Relaxed structures: SiO2

Shear strain was applied to SiO2 between [100] and [010]. The strain is the decrease of the right angle between them, in hundredths of a radian. Only the atoms relaxed in the strained cells.

SiO2 (Pna21), +0.75% shear strain between [100] and [010], relaxed in PBE (Quantum ESPRESSO):
{"group": "P2_1", "cell": {"a": 5.132, "b": 5.082, "c": 7.108, "beta": 90.43}, "sites": [["O", "2a", 0.0082, 0.8009, 0.449], ["O", "2a", 0.1708, 0.9442, 0.7936], ["O", "2a", 0.3301, 0.4534, 0.294], ["O", "2a", 0.4823, 0.3019, 0.9498], ["Si", "2a", 0.0382, 0.4995, 0.3751], ["Si", "2a", 0.4626, 0.0001, 0.8748]]}

SiO2 (Pna21), +1.5% shear strain between [100] and [010], relaxed in PBE (Quantum ESPRESSO):
{"group": "P2_1", "cell": {"a": 5.132, "b": 5.082, "c": 7.108, "beta": 90.86}, "sites": [["O", "2a", 0.003, 0.8002, 0.4487], ["O", "2a", 0.1716, 0.9396, 0.7931], ["O", "2a", 0.3301, 0.4585, 0.294], ["O", "2a", 0.4774, 0.3022, 0.9504], ["Si", "2a", 0.0384, 0.4993, 0.3752], ["Si", "2a", 0.4631, 0.0003, 0.8747]]}

SiO2 (Pna21), +2.25% shear strain between [100] and [010], relaxed in PBE (Quantum ESPRESSO):
{"group": "P2_1", "cell": {"a": 5.132, "b": 5.082, "c": 7.109, "beta": 91.29}, "sites": [["O", "2a", 0.0023, 0.2993, 0.5516], ["O", "2a", 0.1727, 0.935, 0.7925], ["O", "2a", 0.3299, 0.4637, 0.2939], ["O", "2a", 0.4724, 0.3023, 0.951], ["Si", "2a", 0.0385, 0.4991, 0.3754], ["Si", "2a", 0.4637, 0.0006, 0.8746]]}
